Relaxed structures: Ta2Si

Films of Ta2Si with (101) faces were cut to different thicknesses. Each has the bulk's composition, and bare surfaces. The in-plane lattice was held at the bulk's, and all atoms relaxed.

The (101) surface of Ta2Si (I4/mcm), 3.9 Å film, relaxed in PBE (GPAW):
6
Lattice="5.0656 -0.0001 0 -1.2772 4.9019 0 0 0 15.6463" pbc="T T F"
Si -0.57 4.433 6.601
Ta 1.999 3.636 6.713
Ta 4.423 1.728 7.381
Ta 1.919 1.2 8.266
Ta 3.067 4.194 8.933
Si 0.57 3.397 9.045
